Crystal record: Ge4ZrNbTi2O16 (I222)

This crystal was built from Hf2ZrTiO8 (C222; itself made from TiO2 by substitution) by replacing Hf by Ge, then replacing 50% of the Zr by Nb in an ordered pattern.

The geometry is from PBEsol (420 eV cutoff) under symmetry constraints. Single-point runs followed with r2SCAN. Values from the machine-learned potential MACE-MPA-0 follow a separate relaxation.

Computing times, on virtual CPUs of a shared Intel Xeon (Granite Rapids) server
Method | k-points | One run
PBEsol | 6×6×6 | 3.1 min on 12 CPUs
r2SCAN | 6×6×6 | 4.1 min on 6 CPUs
HSE06 | 3×3×3 | 7.5 min on 8 CPUs
MACE-MPA-0 | n/a | under 1 s on 1 CPU
One run is the wall time to compute the 24-atom cell from scratch, at fixed geometry with those k-points, plus any analysis of its bands, orbitals and charges, which differs between methods.

PBEsol often misses the gap of magnetic compounds like this one. The spins were started parallel, and another order may lie lower.

{"space_group": "I222 (No. 23)", "abc_angstrom": [5.31, 9.894, 10.614], "angles": [90, 90, 90], "sites": [["O", "4h", 0.5, 0.2073, 0], ["O", "4g", 0, 0.2844, 0], ["O", "8k", 0.2483, 0.0562, 0.1253], ["O", "8k", 0.2559, 0.4393, 0.1302], ["O", "8k", 0.0087, 0.2073, 0.2517], ["Ti", "4i", 0, 0, 0.2491], ["Nb", "2b", 0.5, 0, 0], ["Zr", "2d", 0, 0.5, 0], ["Ge", "8k", 0.249, 0.2495, 0.128]]}

Formation energy (eV/atom): PBEsol gives −2.335, MACE-MPA-0 gives −2.416
Spin moment per atom (μB): PBEsol gives 0.01, r2SCAN gives 0.04
Volume per atom (Å³): PBEsol gives 11.62, MACE-MPA-0 gives 12.17
Bulk modulus (GPa): MACE-MPA-0 gives 160

It has no band gap in PBEsol, and the states at the Fermi level are mainly Ti d and Nb d.

At 0 K, MACE-MPA-0 finds no imaginary vibration in a supercell of 48 atoms.